Relaxed structures from a DFT study of Ti on Ge's site in GeSe2 (I-42d)

They can include metastable forms and reference structures, such as a clean host or a free molecule. Learned potentials proposed many of the starting structures, and made any amorphous part.

A periodic cell (15 Ge, 32 Se and 1 Ti atoms, charge +2), relaxed in DD-RSH-CAM:
48
Lattice="-11.5864 0 0 0 -11.5864 0 -5.7932 -5.7932 9.6418" pbc="T T T"
Ge -5.803 -11.561 0.002
Ge -5.801 -5.835 0.116
Ge -0.11 -5.922 0.182
Se -7.244 -1.459 1.123
Se -0.827 -0.872 1.142
Se -10.693 -10.795 1.234
Se -4.393 -10.123 1.202
Se -1.549 -7.435 1.278
Se -7.229 -7.269 1.335
Se -10.202 -4.437 1.284
Se -4.374 -4.341 1.254
Ge -5.805 -2.844 2.39
Ge -11.455 -2.719 2.385
Ge -11.779 -8.937 2.5
Ge -5.827 -8.758 2.494
Se -10.145 -7.54 3.428
Se -13.105 -4.069 3.397
Se -4.42 -12.888 3.548
Se -10.037 -13.013 3.727
Se -13.193 -10.334 3.744
Se -7.22 -10.243 3.677
Se -4.347 -7.39 3.74
Se -7.17 -4.284 3.662
Ge -2.897 -14.247 4.687
Ge -8.717 -8.828 4.821
Ge -8.637 -14.489 4.874
Ge -14.547 -8.848 4.957
Se -4.156 -4.409 5.811
Se -12.918 -7.421 5.939
Se -7.3 -7.282 5.934
Se -10.152 -4.372 5.93
Se -13.055 -13.06 6.108
Se -7.284 -13.001 6.097
Se -10.155 -10.155 6.125
Se -4.386 -10.199 6.292
Ge -14.246 -5.879 7.019
Ge -8.743 -5.833 7.093
Ge -8.747 -11.616 7.328
Ge -14.5 -11.709 7.366
Se -16.16 -6.708 8.118
Se -7.327 -15.856 8.302
Ti -5.015 -15.933 8.314
Se -13.069 -15.944 8.374
Se -10.172 -13.053 8.525
Se -7.215 -10.259 8.536
Se -10.07 -7.173 8.492
Se -13.13 -10.264 8.597
Se -15.92 -13.212 8.697

A periodic cell (15 Ge, 32 Se and 1 Ti atoms), relaxed in DD-RSH-CAM:
48
Lattice="-11.5864 0 0 0 -11.5864 0 -5.7932 -5.7932 9.6418" pbc="T T T"
Ge -5.793 -11.579 0.012
Ge -5.795 -5.791 0.001
Ti -0.003 -0.012 0.003
Se -10.165 -10.096 1.173
Se -4.369 -10.147 1.228
Se -7.214 -7.25 1.199
Se -1.424 -7.246 1.192
Se -10.173 -4.36 1.198
Se -4.374 -4.34 1.202
Se -1.442 -1.504 1.17
Se -7.216 -1.444 1.209
Ge -11.574 -8.664 2.41
Ge -5.791 -8.684 2.417
Ge -11.613 -2.933 2.404
Ge -5.795 -2.893 2.411
Se -10.152 -13.077 3.572
Se -4.347 -13.068 3.628
Se -13.012 -10.097 3.61
Se -7.231 -10.091 3.645
Se -4.331 -7.266 3.61
Se -10.16 -7.244 3.649
Se -13.04 -4.346 3.641
Se -7.244 -4.312 3.615
Ge -14.464 -8.682 4.818
Ge -8.694 -8.669 4.829
Ge -8.704 -2.889 4.806
Ge -2.901 -2.91 4.823
Se -13.062 -13.05 6.027
Se -7.282 -13.03 6.005
Se -10.116 -10.131 6.021
Se -4.304 -10.145 6
Se -13.023 -7.23 5.995
Se -7.283 -7.223 6.045
Se -4.306 -4.363 6.042
Se -10.136 -4.338 5.99
Ge -14.482 -11.592 7.221
Ge -8.697 -11.583 7.22
Ge -14.447 -5.808 7.222
Ge -8.714 -5.761 7.225
Se -13.023 -15.957 8.433
Se -15.935 -13.012 8.421
Se -10.13 -13 8.444
Se -13.04 -10.173 8.435
Se -7.235 -10.169 8.416
Se -10.135 -7.194 8.44
Se -7.267 -15.95 8.458
Se -15.864 -7.213 8.476
Ge -5.797 -11.593 9.627

A periodic cell (15 Ge, 32 Se and 1 Ti atoms, charge -1, net moment 1 μB), relaxed in DD-RSH-CAM:
48
Lattice="-11.5864 0 0 0 -11.5864 0 -5.7932 -5.7932 9.6418" pbc="T T T"
Ti -11.582 -11.583 0.007
Ge -5.784 -11.571 0.025
Ge -5.788 -5.786 0.003
Se -7.2 -7.253 1.199
Se -1.389 -7.219 1.215
Se -10.193 -4.36 1.209
Se -4.374 -4.324 1.198
Se -1.477 -1.532 1.236
Se -7.206 -1.435 1.232
Se -10.109 -10.053 1.251
Se -4.36 -10.144 1.254
Ge -5.775 -8.673 2.437
Ge -11.509 -8.638 2.415
Ge -11.651 -2.929 2.406
Ge -5.792 -2.891 2.431
Se -10.153 -13.074 3.553
Se -12.992 -10.073 3.581
Se -4.321 -7.249 3.626
Se -7.235 -4.315 3.631
Se -4.35 -13.085 3.669
Se -7.209 -10.063 3.685
Se -10.14 -7.189 3.687
Se -13.015 -4.372 3.687
Ge -14.43 -8.672 4.808
Ge -8.691 -8.634 4.844
Ge -14.471 -2.933 4.841
Ge -8.726 -2.891 4.793
Se -13.057 -13.036 6.023
Se -7.304 -13.01 5.973
Se -10.109 -10.121 6.02
Se -4.272 -10.148 5.979
Se -12.993 -7.223 5.971
Se -10.157 -4.34 5.963
Se -7.295 -7.206 6.084
Se -4.276 -4.367 6.084
Ge -14.471 -11.586 7.226
Ge -8.687 -11.569 7.22
Ge -8.714 -5.702 7.249
Ge -14.423 -5.846 7.252
Se -12.999 -15.956 8.435
Se -7.298 -15.884 8.408
Se -15.93 -13.015 8.405
Se -7.226 -10.149 8.408
Se -15.829 -7.256 8.41
Se -10.135 -7.173 8.442
Se -10.115 -12.992 8.451
Se -13.039 -10.16 8.451
Ge -5.788 -11.586 9.613

A periodic cell (15 Ge, 32 Se and 1 Ti atoms, charge -2), relaxed in DD-RSH-CAM:
48
Lattice="-11.5864 0 0 0 -11.5864 0 -5.7932 -5.7932 9.6418" pbc="T T T"
Ge -0.033 -5.81 0.017
Ge -5.771 -11.502 0.098
Ti -11.684 -11.416 0.381
Se -9.902 -9.79 0.716
Se -1.465 -1.805 1
Se -7.264 -7.226 1.172
Se -4.413 -4.323 1.189
Se -1.359 -7.268 1.296
Se -10.2 -4.42 1.282
Se -7.2 -1.391 1.282
Se -4.384 -10.079 1.377
Ge -11.35 -8.784 2.236
Ge -11.676 -2.991 2.445
Ge -5.79 -2.879 2.447
Ge -5.823 -8.555 2.502
Se -12.514 -10.729 2.681
Se -10.203 -13.1 3.594
Se -7.319 -10.035 3.611
Se -7.24 -4.33 3.615
Se -4.338 -13.078 3.677
Se -10.299 -7.313 3.782
Se -4.533 -7.152 3.804
Se -13.044 -4.387 3.774
Ge -2.725 -8.71 4.53
Ge -8.737 -2.93 4.79
Ge -14.491 -14.5 4.913
Ge -8.718 -8.652 4.886
Se -7.332 -13.048 5.986
Se -13.121 -12.941 6.039
Se -4.322 -9.955 5.995
Se -10.122 -4.393 6.009
Se -10.128 -10.133 6.079
Se -7.3 -7.25 6.145
Se -13.144 -7.156 6.073
Se -4.299 -4.283 6.212
Ge -8.731 -11.628 7.248
Ge -14.585 -11.433 7.161
Ge -8.698 -5.758 7.326
Ge -14.47 -5.805 7.39
Se -15.937 -12.929 8.391
Se -7.278 -10.199 8.431
Se -13.043 -10.104 8.403
Se -12.928 -15.895 8.463
Se -7.288 -15.915 8.503
Se -10.168 -13.015 8.497
Se -10.143 -7.167 8.547
Se -15.957 -7.058 8.701
Ge -11.653 -11.55 9.631

A periodic cell (16 Ge and 32 Se atoms), relaxed in DD-RSH-CAM:
48
Lattice="-11.5864 0 0 0 -11.5864 0 -5.7932 -5.7932 9.6418" pbc="T T T"
Ge -11.588 -5.809 0.008
Ge -5.792 -5.803 0.009
Se -10.17 -10.152 1.19
Se -4.375 -10.148 1.201
Se -7.211 -7.251 1.214
Se -1.425 -7.259 1.21
Se -10.167 -4.362 1.212
Se -4.372 -4.357 1.214
Se -7.208 -1.455 1.179
Se -1.421 -1.463 1.169
Ge -11.591 -8.714 2.405
Ge -5.798 -8.709 2.414
Ge -11.584 -2.89 2.393
Ge -5.785 -2.885 2.401
Se -10.134 -13.055 3.592
Se -4.339 -13.047 3.604
Se -13.029 -10.128 3.619
Se -7.234 -10.137 3.622
Se -10.134 -7.297 3.609
Se -4.333 -7.3 3.612
Se -13.032 -4.308 3.605
Se -7.238 -4.301 3.604
Ge -14.478 -8.713 4.829
Ge -8.687 -8.712 4.818
Ge -8.695 -2.89 4.806
Ge -2.899 -2.891 4.806
Se -13.067 -13.046 6.034
Se -7.279 -13.046 6.032
Se -10.11 -10.151 6.033
Se -4.317 -10.156 6.036
Se -13.056 -7.252 6.015
Se -7.271 -7.255 6.015
Se -10.116 -4.354 5.993
Se -4.318 -4.356 5.996
Ge -14.482 -11.598 7.244
Ge -8.693 -11.597 7.243
Ge -14.479 -5.795 7.204
Ge -8.687 -5.79 7.204
Se -13.028 -15.964 8.411
Se -7.235 -15.957 8.406
Se -13.03 -10.176 8.443
Se -7.235 -10.179 8.44
Se -15.924 -7.209 8.417
Se -10.132 -7.205 8.417
Se -15.925 -13.022 8.451
Se -10.131 -13.019 8.453
Ge -11.584 -5.792 9.623
Ge -5.797 -5.797 9.616

A periodic cell (15 Ge, 32 Se and 1 Ti atoms, charge +2), relaxed in HSE06:
48
Lattice="-11.5864 0 0 0 -11.5864 0 -5.7932 -5.7932 9.6418" pbc="T T T"
Ge -5.803 -11.563 0.003
Ge -5.798 -5.842 0.121
Ge -0.119 -5.918 0.19
Se -7.249 -1.46 1.126
Se -0.819 -0.859 1.129
Se -10.692 -10.774 1.236
Se -4.39 -10.129 1.209
Se -4.359 -4.344 1.246
Se -1.558 -7.431 1.294
Se -7.231 -7.274 1.341
Se -10.203 -4.424 1.271
Ge -5.799 -2.849 2.382
Ge -11.462 -2.714 2.379
Ge -11.778 -8.929 2.514
Ge -5.826 -8.762 2.501
Se -10.14 -7.529 3.442
Se -13.103 -4.072 3.397
Se -4.419 -12.886 3.543
Se -7.177 -4.288 3.644
Se -10.031 -13.011 3.716
Se -7.221 -10.25 3.684
Se -4.35 -7.382 3.743
Se -13.192 -10.336 3.752
Ge -2.904 -14.255 4.689
Ge -8.719 -8.833 4.83
Ge -8.639 -14.495 4.867
Ge -14.546 -8.843 4.961
Se -4.162 -4.409 5.818
Se -7.297 -7.278 5.931
Se -10.165 -4.377 5.917
Se -12.908 -7.428 5.954
Se -13.042 -13.07 6.098
Se -7.28 -13.013 6.1
Se -10.169 -10.156 6.132
Se -4.391 -10.203 6.286
Ge -14.245 -5.875 7.021
Ge -8.75 -5.831 7.085
Ge -14.492 -11.711 7.349
Ge -8.746 -11.619 7.321
Se -16.15 -6.711 8.121
Se -7.342 -15.857 8.311
Ti -5.04 -15.936 8.317
Se -13.057 -15.946 8.369
Se -10.173 -13.057 8.518
Se -7.215 -10.254 8.531
Se -10.059 -7.172 8.499
Se -13.123 -10.27 8.589
Se -15.914 -13.192 8.702
